Orthorhombic La3Co2Sn7 from first principles

The starting structure is Materials Project mp-11356.

Method
VASP relaxed the atoms and the lattice in PBE, with PBE PAW potentials (Co, Sn_d, La), a 520 eV cutoff, Gaussian smearing of 0.1 eV and 6×6×6 k-points along the computed cell's own vectors. The spins are collinear and spin–orbit coupling is left out, so no moment has an orbital part. An atom's moment is the part within a sphere round it, so the atoms' moments needn't add up to the cell's.

Computing times, on virtual CPUs of a shared Intel Xeon server
Method | k-points | Work | Runs | Total CPU time
PBE (VASP) | 6×6×6 | 1 cell of 12 atoms, relaxed | 6 | 27 h
A total includes any relaxation, mostly from another method's geometry, and further runs for band edges, spin states, other properties or references, whose cells and meshes can differ.

The PBE formation energy is against the pure elements, each relaxed by the same method, and has no fitted corrections. In a test on known compounds, such values lay typically 0.05 eV per atom from measured enthalpies, and over 0.18 in one case of ten. It doesn't show whether the crystal is stable against other compounds.

Structure
The crystal is orthorhombic, Cmmm (No. 65), with a = 4.638 Å, b = 27.785 Å, c = 4.644 Å. These and the sites are of the conventional cell, and the computed one has 12 atoms.

Element | Site | Position | Spin moment in PBE (μB)
Co | 4j | 0, 0.1274, 1/2 | 0.00
Sn | 4j | 0, 0.2174, 1/2 | 0.00
Sn | 4i | 0, 0.0904, 0 | 0.00
Sn | 2b | 0, 1/2, 0 | 0.00
Sn | 4j | 0, 0.4096, 1/2 | 0.00
La | 2d | 0, 0, 1/2 | 0.00
La | 4i | 0, 0.3155, 0 | 0.00

Results
Net spin moment of the 12-atom cell: PBE gives 0.00 μB
Formation energy: PBE gives −0.571 eV/atom
Volume: PBE gives 24.94 Å³ per atom

In PBE the state given has no atom with a moment of 0.1 μB or more, and no gap or one of under 0.1 eV. Its spins started with sizes of 2.5 μB on Co. The crystal was first relaxed from a start with parallel spins, and two other patterns of signs were then tried at that geometry. Both ended with much the same moments as the first. An order that wasn't tried may lie lower. The relaxation kept the symmetry of the atoms and their starting spins. Any distortions of under 0.02 Å were then averaged out.

Experiment
The measured lattice constant a is 4.59 Å (Dörrscheidt and Schäfer, 1980), while PBE gives 4.638 Å. The measured lattice constant b is 27.6 Å (Dörrscheidt and Schäfer, 1980), while PBE gives 27.785 Å. The measured lattice constant c is 4.6 Å (Dörrscheidt and Schäfer, 1980), while PBE gives 4.644 Å.